Relaxed structures: TiSeTe

In TiSeTe, one Te atom in 8 was replaced by P or Sb. All runs used one cell of 24 atoms, in which the atoms and the lattice relaxed.

P substituting for Te in TiSeTe (P-6m2), 1 in 8, relaxed in rev-vdW-DF2 (VASP):
{"group": "P3m1", "cell": {"a": 7.197, "c": 13.107}, "sites": [["P", "1a", 0, 0, 0.4314], ["Se", "1c", "2/3", "1/3", 0.116], ["Se", "1c", "2/3", "1/3", 0.8755], ["Se", "3d", 0.165, 0.3301, 0.8761], ["Se", "3d", 0.1675, 0.335, 0.1177], ["Te", "1a", 0, 0, 0.6274], ["Te", "3d", 0.5007, 0.0013, 0.6409], ["Te", "3d", 0.5012, 0.0023, 0.3552], ["Ti", "1a", 0, 0, 0.0021], ["Ti", "1c", "2/3", "1/3", 0.4994], ["Ti", "3d", 0.0001, 0.5001, 0.9955], ["Ti", "3d", 0.1817, 0.3634, 0.4973]]}

Sb substituting for Te in TiSeTe (P-6m2), 1 in 8, relaxed in rev-vdW-DF2 (VASP):
{"group": "P3m1", "cell": {"a": 7.076, "c": 13.32}, "sites": [["Sb", "1a", 0, 0, 0.3468], ["Se", "1c", "2/3", "1/3", 0.1203], ["Se", "1c", "2/3", "1/3", 0.8807], ["Se", "3d", 0.1659, 0.3319, 0.1194], ["Se", "3d", 0.1672, 0.3343, 0.88], ["Te", "1a", 0, 0, 0.6417], ["Te", "3d", 0.0003, 0.5002, 0.6409], ["Te", "3d", 0.5005, 0.001, 0.3598], ["Ti", "1a", 0, 0, 0.9973], ["Ti", "1c", "2/3", "1/3", 0.5004], ["Ti", "3d", 0.1667, 0.3333, 0.5035], ["Ti", "3d", 0.5001, 0.0001, 0.0007]]}
